Relaxed structures: KNaSmNbO5

One point defect at a time was put into KNaSmNbO5: Na vacancy; K vacancy; Sm-on-K antisite. The perfect cell has 36 atoms. Its lattice was held, and the atoms relaxed.

A neutral Na vacancy in KNaSmNbO5 (P4/nmm), 36-atom cell, spin-polarized, relaxed in PBEsol (our DFT code):
{"group": "I4mm", "cell": {"a": 7.985, "c": 16.481}, "sites": [["K", "8c", 0.2364, 0.2364, 0.7622], ["Na", "2a", 0, 0, 0.3684], ["Na", "4b", 0, 0.5, 0.1299], ["Nb", "2a", 0, 0, 0.1207], ["Nb", "2a", 0, 0, 0.6143], ["Nb", "4b", 0, 0.5, 0.38], ["O", "2a", 0, 0, 0.2317], ["O", "2a", 0, 0, 0.7245], ["O", "4b", 0, 0.5, 0.2681], ["O", "8d", 0, 0.2313, 0.0824], ["O", "8d", 0, 0.2336, 0.5787], ["O", "8d", 0, 0.2662, 0.4141], ["O", "8d", 0, 0.2711, 0.9181], ["Sm", "8c", 0.2467, 0.2467, 0.998]]}

A neutral Na vacancy in KNaSmNbO5 (P4/nmm), 36-atom cell, spin-polarized, relaxed in r2SCAN (VASP):
{"group": "I4mm", "cell": {"a": 8.029, "c": 16.457}, "sites": [["K", "8c", 0.2395, 0.2395, 0.7597], ["Na", "2a", 0, 0, 0.3689], ["Na", "4b", 0, 0.5, 0.1299], ["Nb", "2a", 0, 0, 0.1215], ["Nb", "2a", 0, 0, 0.6143], ["Nb", "4b", 0, 0.5, 0.3799], ["O", "2a", 0, 0, 0.2327], ["O", "2a", 0, 0, 0.7244], ["O", "4b", 0, 0.5, 0.2678], ["O", "8d", 0, 0.2315, 0.0841], ["O", "8d", 0, 0.2335, 0.5788], ["O", "8d", 0, 0.266, 0.4126], ["O", "8d", 0, 0.2732, 0.9198], ["Sm", "8c", 0.247, 0.247, 0.9981]]}

A neutral K vacancy in KNaSmNbO5 (P4/nmm), 36-atom cell, spin-polarized, relaxed in PBEsol (our DFT code):
{"group": "I-42m", "cell": {"a": 7.985, "c": 16.481}, "sites": [["K", "2b", 0, 0, 0.5], ["K", "4c", 0, 0.5, 0], ["Na", "8i", 0.244, 0.244, 0.8832], ["Nb", "8i", 0.2493, 0.2493, 0.63], ["O", "8i", 0.2394, 0.2394, 0.5197], ["O", "16j", 0.0166, 0.2488, 0.6671], ["O", "16j", 0.0194, 0.2528, 0.1684], ["Sm", "4d", 0, 0.5, 0.25], ["Sm", "4e", 0, 0, 0.2498]]}

A neutral K vacancy in KNaSmNbO5 (P4/nmm), 36-atom cell, spin-polarized, relaxed in r2SCAN (VASP):
{"group": "I-42m", "cell": {"a": 8.029, "c": 16.457}, "sites": [["K", "2b", 0, 0, 0.5], ["K", "4c", 0, 0.5, 0], ["Na", "8i", 0.244, 0.244, 0.8831], ["Nb", "8i", 0.2498, 0.2498, 0.6296], ["O", "8i", 0.2409, 0.2409, 0.5191], ["O", "16j", 0.0171, 0.2495, 0.6659], ["O", "16j", 0.0193, 0.2527, 0.1685], ["Sm", "4d", 0, 0.5, 0.25], ["Sm", "4e", 0, 0, 0.2502]]}
